Relaxed structures: MgZn2O3

The amount of N in MgZn2O3 was varied, by putting it in place of one O atom (site 3 of 6) in cells of 36 and 12 atoms. In each cell the atoms and the lattice relaxed.

N substituting for O (site 3 of 6) in MgZn2O3 (P3m1), 5.56% N, spin-polarized, relaxed in PBE (VASP):
{"group": "P31m", "cell": {"a": 5.706, "c": 15.825}, "sites": [["Mg", "3c", 0, 0.6587, 0.668], ["Mg", "3c", 0, 0.6676, 0.9979], ["N", "1a", 0, 0, 0.6265], ["O", "1a", 0, 0, 0.2923], ["O", "1a", 0, 0, 0.9605], ["O", "2b", "1/3", "2/3", 0.2924], ["O", "2b", "1/3", "2/3", 0.6284], ["O", "2b", "1/3", "2/3", 0.9625], ["O", "3c", 0, 0.6638, 0.7943], ["O", "3c", 0, 0.6662, 0.4593], ["O", "3c", 0, 0.6669, 0.1242], ["Zn", "1a", 0, 0, 0.1653], ["Zn", "1a", 0, 0, 0.5049], ["Zn", "1a", 0, 0, 0.833], ["Zn", "2b", "1/3", "2/3", 0.1651], ["Zn", "2b", "1/3", "2/3", 0.5008], ["Zn", "2b", "1/3", "2/3", 0.8362], ["Zn", "3c", 0, 0.667, 0.3325]]}

N substituting for O (site 3 of 6) in MgZn2O3 (P3m1), 16.7% N, spin-polarized, relaxed in PBE (VASP):
12
Lattice="1.6416 2.8434 0 -3.2833 0 0 0 0 16.0876" pbc="T T T"
O -1.642 0.948 1.988
Zn 0 1.896 2.662
O 0 1.896 4.66
Zn -1.642 0.948 5.33
O -1.642 0.948 7.312
Zn 0 1.896 8.06
N 0 1.896 10.014
Mg -1.642 0.948 10.837
O -1.642 0.948 12.827
Zn 0 1.896 13.497
O 0 1.896 15.492
Mg -1.642 0.948 16.084
